Relaxed structures: Pd3In

Biaxial strain was applied to Pd3In in the (110) plane. Positive strain is tensile. The atoms and the rest of the lattice relaxed, so that the only stress is the imposed one.

Pd3In (I4/mmm), relaxed in r2SCAN (VASP):
{"group": "I4/mmm", "cell": {"a": 4.089, "c": 15.361}, "sites": [["In", "4e", 0, 0, 0.375], ["Pd", "4c", 0, 0.5, 0], ["Pd", "4d", 0, 0.5, 0.25], ["Pd", "4e", 0, 0, 0.126]]}

Pd3In (I4/mmm), -0.5% biaxial strain in the (110) plane, relaxed in r2SCAN (VASP):
{"group": "Fmmm", "cell": {"a": 5.754, "b": 5.817, "c": 15.285}, "sites": [["In", "8i", 0, 0, 0.3749], ["Pd", "8e", 0.25, 0.25, 0], ["Pd", "8f", 0.25, 0.25, 0.25], ["Pd", "8i", 0, 0, 0.126]]}

Pd3In (I4/mmm), -0.5% biaxial strain in the (110) plane, relaxed in PBEsol (VASP):
{"group": "Fmmm", "cell": {"a": 5.703, "b": 5.764, "c": 15.165}, "sites": [["In", "8i", 0, 0, 0.375], ["Pd", "8e", 0.25, 0.25, 0], ["Pd", "8f", 0.25, 0.25, 0.25], ["Pd", "8i", 0, 0, 0.126]]}

Pd3In (I4/mmm), -1% biaxial strain in the (110) plane, relaxed in r2SCAN (VASP):
{"group": "Fmmm", "cell": {"a": 5.725, "b": 5.852, "c": 15.208}, "sites": [["In", "8i", 0, 0, 0.3749], ["Pd", "8e", 0.25, 0.25, 0], ["Pd", "8f", 0.25, 0.25, 0.25], ["Pd", "8i", 0, 0, 0.1259]]}

Pd3In (I4/mmm), -1% biaxial strain in the (110) plane, relaxed in PBEsol (VASP):
{"group": "Fmmm", "cell": {"a": 5.674, "b": 5.8, "c": 15.089}, "sites": [["In", "8i", 0, 0, 0.375], ["Pd", "8e", 0.25, 0.25, 0], ["Pd", "8f", 0.25, 0.25, 0.25], ["Pd", "8i", 0, 0, 0.1259]]}

Pd3In (I4/mmm), -1.5% biaxial strain in the (110) plane, relaxed in r2SCAN (VASP):
{"group": "Fmmm", "cell": {"a": 5.696, "b": 5.89, "c": 15.131}, "sites": [["In", "8i", 0, 0, 0.3748], ["Pd", "8e", 0.25, 0.25, 0], ["Pd", "8f", 0.25, 0.25, 0.25], ["Pd", "8i", 0, 0, 0.1259]]}

Pd3In (I4/mmm), -1.5% biaxial strain in the (110) plane, relaxed in PBEsol (VASP):
{"group": "Fmmm", "cell": {"a": 5.645, "b": 5.837, "c": 15.012}, "sites": [["In", "8i", 0, 0, 0.3749], ["Pd", "8e", 0.25, 0.25, 0], ["Pd", "8f", 0.25, 0.25, 0.25], ["Pd", "8i", 0, 0, 0.1258]]}

Pd3In (I4/mmm), -1.5% biaxial strain in the (110) plane, other dimensions held, relaxed in r2SCAN (VASP):
{"group": "Fmmm", "cell": {"a": 5.696, "b": 5.783, "c": 15.131}, "sites": [["In", "8i", 0, 0, 0.375], ["Pd", "8e", 0.25, 0.25, 0], ["Pd", "8f", 0.25, 0.25, 0.25], ["Pd", "8i", 0, 0, 0.1259]]}

Pd3In (I4/mmm), -1.5% biaxial strain in the (110) plane, other dimensions held, relaxed in PBEsol (VASP):
{"group": "Fmmm", "cell": {"a": 5.645, "b": 5.731, "c": 15.012}, "sites": [["In", "8i", 0, 0, 0.375], ["Pd", "8e", 0.25, 0.25, 0], ["Pd", "8f", 0.25, 0.25, 0.25], ["Pd", "8i", 0, 0, 0.1259]]}
